AlSn2VO8 (I-4)

AlSn2VO8 was derived from AlHf2VO8 (I-4; itself made from HfGeO4 by substitution) by replacing Hf by Sn.

Method
Structure relaxed by PBE in the program VASP. Also run on that structure: the hybrid HSE06 (VASP) and r2SCAN (VASP). Relaxed separately: the machine-learned potential PET-MAD-S 1.6.

Computing times, on virtual CPUs of a shared server
Method | k-points | One run
PBE (VASP) | 7×7×7 | 3.4 min on 2 CPUs
r2SCAN (VASP) | 7×7×7 | 3.8 min on 6 CPUs
HSE06 (VASP) | 4×4×4 | 17 min on 16 CPUs
PET-MAD-S 1.6 | n/a | under 1 s on 1 CPU
One run is the wall time to compute the 12-atom cell from scratch, at fixed geometry with those k-points, plus any analysis of its bands, orbitals and charges, which differs between methods.

A machine-learned potential finds that this structure, once disturbed, distorts and gains at least 26 meV per atom.

Properties
Property | Method and value
Band gap (eV) | PBE gives 1.47, HSE06 gives 2.81, r2SCAN gives 1.76
Formation energy (eV/atom) | PBE gives −1.967
Volume per atom (Å³) | PBE gives 10.65, PET-MAD-S 1.6 gives 10.28
Harmonic-mean electron mass (m_e) | PBE gives 2.130
Harmonic-mean hole mass (m_e) | PBE gives 4.81

In PBE the gap is direct; the valence edge is mainly O p; the conduction edge is mainly V d.

Stability
At 0 K, PET-MAD-S 1.6 finds it unstable against strain.

Structure
The crystal is tetragonal (I-4). Its primitive cell in POSCAR format:
AlSn2VO8
1.0
-2.4434 -2.4434 5.3517
2.4434 2.4434 5.3517
-2.4434 2.4434 -5.3517
O Al V Sn
8 1 1 2
Direct
0.5745 0.1472 0.0629
0.2693 0.8159 0.9175
0.8984 0.3518 0.0825
0.0844 0.5116 0.9371
0.6482 0.7307 0.5466
0.8528 0.9156 0.4272
0.4884 0.4255 0.5728
0.1841 0.1016 0.4534
0 0 0
0.75 0.25 0.5
0.5 0.5 0
0.25 0.75 0.5

Al has 4 O at 1.83 Å; V has 4 O at 1.75 Å; Sn has 8 O at 2.11 to 2.36 Å.